Tetragonal Hf4PdHg from first principles

This crystal was built from Zr4PdAu (P4/mmm) by replacing Au by Hg, then replacing Zr by Hf.

Method
The geometry is from r2SCAN (our DFT code, 500 eV cutoff) under symmetry constraints. Values from the hybrid HSE06 (our DFT code), PBEsol (our DFT code) and the machine-learned potential SevenNet-l3i5 follow a separate relaxation.

Computing times, on virtual CPUs of a shared AMD EPYC server
Method | k-points | One run
r2SCAN (our DFT code) | 11×11×3 | 49 s on 1 CPU
r2SCAN (VASP) | 11×11×3 | not given
PBEsol (our DFT code) | 11×11×3 | 29 s on 1 CPU
r2SCAN+rVV10 (VASP) | 11×11×3 | not given
TM (VASP) | 11×11×3 | not given
HSE06 (our DFT code) | 9×9×3 | 36 s on 6 CPUs
SevenNet-l3i5 | n/a | under 1 s on 1 CPU
PBEsol+DMFT (w2dynamics) | 12×12×4 | not given
One run is the wall time to compute the 6-atom cell from scratch, at fixed geometry with those k-points, plus any analysis of its bands, orbitals and charges, which differs between methods. DMFT's k-points and times are for primitive cells, which can have fewer atoms, and one run covers its bands and all the iterations of its loop.

HSE06 tends to make a metal's bands too wide and its moments too large, so a GGA is often nearer to measurement. The density of states is a broadened average over interpolated bands, and can be 20% or more from the value at the Fermi level itself.

Structure
The crystal is tetragonal (P4/mmm). Its primitive cell in extended XYZ format, in Å:
6
Lattice="3.2593 0 0 0 3.2593 0 0 0 11.5203" pbc="T T T"
Hf 0 0 3.76
Hf 0 0 7.76
Hf 1.63 1.63 1.736
Hf 1.63 1.63 9.784
Pd 0 0 0
Hg 1.63 1.63 5.76

Stability
At 0 K, r2SCAN finds no imaginary vibration at the zone centre.

Properties
Property | Method and value
Formation energy (eV/atom) | r2SCAN gives −0.350, HSE06 gives −0.403, PBEsol gives −0.367, SevenNet-l3i5 gives −0.333
Volume per atom (Å³) | r2SCAN gives 20.40, HSE06 gives 20.64, PBEsol gives 19.92, SevenNet-l3i5 gives 20.66
Bulk modulus (GPa) | HSE06 gives 129, PBEsol gives 135, SevenNet-l3i5 gives 123
Density of states at E_F (states/eV per atom) | r2SCAN gives 0.61, HSE06 gives 0.46, PBEsol gives 0.68
Shear modulus (GPa) | PBEsol gives 49, SevenNet-l3i5 gives 21
Debye temperature from elasticity (K) | PBEsol gives 230, SevenNet-l3i5 gives 152
Highest phonon at Γ (cm⁻¹) | r2SCAN gives 165, HSE06 gives 164, PBEsol gives 164, SevenNet-l3i5 gives 152

It has no band gap in r2SCAN. It has none in HSE06 either. Dynamical mean-field theory (PBEsol+DMFT in w2dynamics; U = 5.1 eV and J = 0.7 eV on Pd d) describes the paramagnet at 600 K. Such results depend on U and J. The paramagnet is a Fermi liquid. It has a mass enhancement of 1.0 and no large unscreened d moment.